Relaxed structures: K

In pure K, a fraction x of the K atoms was replaced by Pb. Every composition used one cell of 4 atoms, and the atoms and the lattice relaxed.

K (Fm-3m), relaxed in r2SCAN (VASP):
{"group": "Fm-3m", "cell": {"a": 6.732}, "sites": [["K", "4a", 0, 0, 0]]}

K3Pb (Pm-3m), relaxed in PBEsol (VASP):
{"group": "Pm-3m", "cell": {"a": 5.626}, "sites": [["K", "3c", 0, 0.5, 0.5], ["Pb", "1a", 0, 0, 0]]}

K3Pb (Pm-3m), relaxed in PBE (GPAW):
{"group": "Pm-3m", "cell": {"a": 5.742}, "sites": [["K", "3c", 0, 0.5, 0.5], ["Pb", "1a", 0, 0, 0]]}

KPb (P4/mmm), relaxed in PBEsol (VASP):
{"group": "P4/mmm", "cell": {"a": 3.434, "c": 5.721}, "sites": [["K", "1d", 0.5, 0.5, 0.5], ["Pb", "1a", 0, 0, 0]]}

KPb (P4/mmm), relaxed in PBE (GPAW):
{"group": "P4/mmm", "cell": {"a": 3.536, "c": 5.79}, "sites": [["K", "1d", 0.5, 0.5, 0.5], ["Pb", "1a", 0, 0, 0]]}

KPb (P4/mmm), relaxed in r2SCAN (VASP):
{"group": "P4/mmm", "cell": {"a": 3.466, "c": 5.773}, "sites": [["K", "1d", 0.5, 0.5, 0.5], ["Pb", "1a", 0, 0, 0]]}

KPb3 (Pm-3m), unstable to distortion according to a learned potential, relaxed in PBEsol (VASP):
{"group": "Pm-3m", "cell": {"a": 4.969}, "sites": [["K", "1b", 0.5, 0.5, 0.5], ["Pb", "3d", 0, 0, 0.5]]}

KPb3 (Pm-3m), unstable to distortion according to a learned potential, relaxed in PBE (GPAW):
{"group": "Pm-3m", "cell": {"a": 5.08}, "sites": [["K", "1b", 0.5, 0.5, 0.5], ["Pb", "3d", 0, 0, 0.5]]}

Pb (Fm-3m), relaxed in PBEsol (VASP):
{"group": "Fm-3m", "cell": {"a": 4.947}, "sites": [["Pb", "4a", 0, 0, 0]]}
